BaLaAl2O6 (Fm-3m)

The starting structure is that of BaLaFe2O6 (Fm-3m), with Fe replaced by Al.

Structure relaxed by r2SCAN in our DFT code. Relaxed separately: the hybrid HSE06 (our DFT code), PBEsol (our DFT code) and the machine-learned potential SevenNet-l3i5.

Computing times, on virtual CPUs of a shared AMD EPYC server
Method | k-points | One run
r2SCAN (our DFT code) | 7×7×7 | 23 s on 1 CPU
r2SCAN (VASP) | 7×7×7 | not given
PBEsol (our DFT code) | 7×7×7 | 15 s on 1 CPU
r2SCAN (our DFT code, second run) | 7×7×7 | 12 s on 1 CPU
OFR2 (VASP) | 7×7×7 | not given
HSE06 (our DFT code) | 7×7×7 | 29 s on 4 CPUs
SevenNet-l3i5 | n/a | under 1 s on 1 CPU
One run is the wall time to compute the 10-atom cell from scratch, at fixed geometry with those k-points, plus any analysis of its bands, orbitals and charges, which differs between methods.

HSE06 tends to make a metal's bands too wide and its moments too large, so a GGA is often nearer to measurement. The density of states is a broadened average over interpolated bands, and can be 20% or more from the value at the Fermi level itself.

The crystal is cubic (Fm-3m). Its primitive cell in POSCAR format:
BaLaAl2O6
1.0
0 3.8471 3.8471
3.8471 0 3.8471
3.8471 3.8471 0
O Al Ba La
6 2 1 1
Direct
0 0 0.5
0.5 0.5 0
0 0.5 0
0.5 0 0.5
0.5 0 0
0 0.5 0.5
0.75 0.75 0.75
0.25 0.25 0.25
0.5 0.5 0.5
0 0 0

At 0 K, PBEsol finds no imaginary vibration at the zone centre.

Formation energy (eV/atom): r2SCAN gives −3.151, HSE06 gives −2.894, PBEsol gives −2.984, SevenNet-l3i5 gives −2.880
Volume per atom (Å³): r2SCAN gives 11.39, HSE06 gives 11.30, PBEsol gives 11.23, SevenNet-l3i5 gives 11.72
Bulk modulus (GPa): HSE06 gives 176, PBEsol gives 176, SevenNet-l3i5 gives 167
Density of states at E_F (states/eV per atom): r2SCAN gives 0.78, HSE06 gives 0.69, PBEsol gives 0.78
Shear modulus (GPa): PBEsol gives 78, SevenNet-l3i5 gives 78
Debye temperature from elasticity (K): PBEsol gives 524, SevenNet-l3i5 gives 527
Highest phonon at Γ (cm⁻¹): HSE06 gives 717, PBEsol gives 707, SevenNet-l3i5 gives 690

It has no band gap in r2SCAN, and the states at the Fermi level are mainly O p. It has none in HSE06 either.